Relaxed structures: V3TeSe

In V3TeSe, every V atom was replaced by Ti or Nb. Each began in the structure of V3TeSe, and the atoms and the lattice relaxed within its symmetry.

V3TeSe (Cmcm), relaxed in rev-vdW-DF2 (VASP):
{"group": "Cmcm", "cell": {"a": 4.531, "b": 17.572, "c": 4.55}, "sites": [["Se", "4c", 0, 0.1068, 0.75], ["Te", "4c", 0, 0.4162, 0.75], ["V", "4c", 0, 0.1734, 0.25], ["V", "4c", 0, 0.2529, 0.75], ["V", "4c", 0, 0.3262, 0.25]]}

Ti3TeSe (Cmcm), relaxed in rev-vdW-DF2 (VASP):
{"group": "Cmcm", "cell": {"a": 4.835, "b": 17.453, "c": 4.853}, "sites": [["Se", "4c", 0, 0.1029, 0.75], ["Te", "4c", 0, 0.4186, 0.75], ["Ti", "4c", 0, 0.1599, 0.25], ["Ti", "4c", 0, 0.2527, 0.75], ["Ti", "4c", 0, 0.3394, 0.25]]}

Nb3TeSe (Cmcm), relaxed in rev-vdW-DF2 (VASP):
{"group": "Cmcm", "cell": {"a": 4.863, "b": 17.876, "c": 4.877}, "sites": [["Nb", "4c", 0, 0.1634, 0.25], ["Nb", "4c", 0, 0.252, 0.75], ["Nb", "4c", 0, 0.3363, 0.25], ["Se", "4c", 0, 0.0983, 0.75], ["Te", "4c", 0, 0.4223, 0.75]]}

Ti3TeSe (Cmcm), held on the lattice of V3TeSe, relaxed in r2SCAN+D3(BJ) (VASP):
{"group": "Cmcm", "cell": {"a": 4.519, "b": 17.41, "c": 4.541}, "sites": [["Se", "4c", 0, 0.0982, 0.75], ["Te", "4c", 0, 0.4258, 0.75], ["Ti", "4c", 0, 0.1573, 0.25], ["Ti", "4c", 0, 0.2519, 0.75], ["Ti", "4c", 0, 0.3414, 0.25]]}

Ti3TeSe (Cmcm), held on the lattice of V3TeSe, relaxed in rev-vdW-DF2 (VASP):
{"group": "Cmcm", "cell": {"a": 4.531, "b": 17.572, "c": 4.55}, "sites": [["Se", "4c", 0, 0.4015, 0.75], ["Te", "4c", 0, 0.0744, 0.75], ["Ti", "4c", 0, 0.16, 0.25], ["Ti", "4c", 0, 0.2481, 0.75], ["Ti", "4c", 0, 0.3414, 0.25]]}
